Monoclinic Hf6Ta2SiGe3 from first principles

Hf6Ta2SiGe3 was built from Hf3TaSi2 (Fmm2) by replacing 75% of the Si by Ge in an ordered pattern.

How was it computed?
Our DFT code relaxed the cell in r2SCAN, with our DFT code's soft PAW datasets, plane waves to 500 eV, Gaussian smearing of 0.1 eV. A copy was also relaxed with the hybrid HSE06 (our DFT code) and the machine-learned potential PET-OMAD-S.

Computing times, on virtual CPUs of a shared AMD EPYC server
Method | k-points | One run
r2SCAN (our DFT code) | 6×5×5 | 3.7 min on 1 CPU
v2-sregTM (VASP) | 6×5×5 | not given
HISS (our DFT code) | 6×5×5 | 3.6 min on 8 CPUs
HSE06 (our DFT code) | 6×5×5 | 3 min on 8 CPUs
PET-OMAD-S | n/a | under 1 s on 1 CPU
One run is the wall time to compute the 12-atom cell from scratch, at fixed geometry with those k-points, plus any analysis of its bands, orbitals and charges, which differs between methods.

HSE06 tends to make a metal's bands too wide and its moments too large, so a GGA is often nearer to measurement. The density of states is a broadened average over interpolated bands, and can be 20% or more from the value at the Fermi level itself. The k-mesh alone can make changes of about 3% in the density of states, so its trend here is hardly resolved.

Where are the atoms?
data_Hf6Ta2SiGe3
_symmetry_space_group_name_H-M 'C2'
_symmetry_Int_Tables_number 5
_cell_length_a 9.071
_cell_length_b 9.222
_cell_length_c 5.241
_cell_angle_alpha 90
_cell_angle_beta 90.03
_cell_angle_gamma 90
loop_
_atom_site_label
_atom_site_fract_x
_atom_site_fract_y
_atom_site_fract_z
Ge1 0 0.845 0.5
Ge2 0 0.3448 0
Ge3 0 0.8453 0
Si1 0 0.3453 0.5
Hf1 0.2485 0.2491 0.2524
Hf2 0.0916 0.5919 0.2522
Hf3 0.0916 0.0954 0.7472
Ta1 0.2474 0.4378 0.7455

What is known of its stability?
At 0 K, PET-OMAD-S finds no imaginary vibration in a supercell of 24 atoms.

What does the calculation predict?
Property | Method and value
Formation energy (eV/atom) | r2SCAN gives −0.657, HSE06 gives −0.692, PET-OMAD-S gives −0.668
Volume per atom (Å³) | r2SCAN gives 18.27, HSE06 gives 18.36, PET-OMAD-S gives 18.00
Bulk modulus (GPa) | PET-OMAD-S gives 142
Density of states within 0.4 eV of E_F (states/eV per atom) | r2SCAN gives 0.40, HSE06 gives 0.34

It has no band gap in r2SCAN, and the states at the Fermi level are mainly Hf d and Ta d. It has none in HISS or HSE06 either.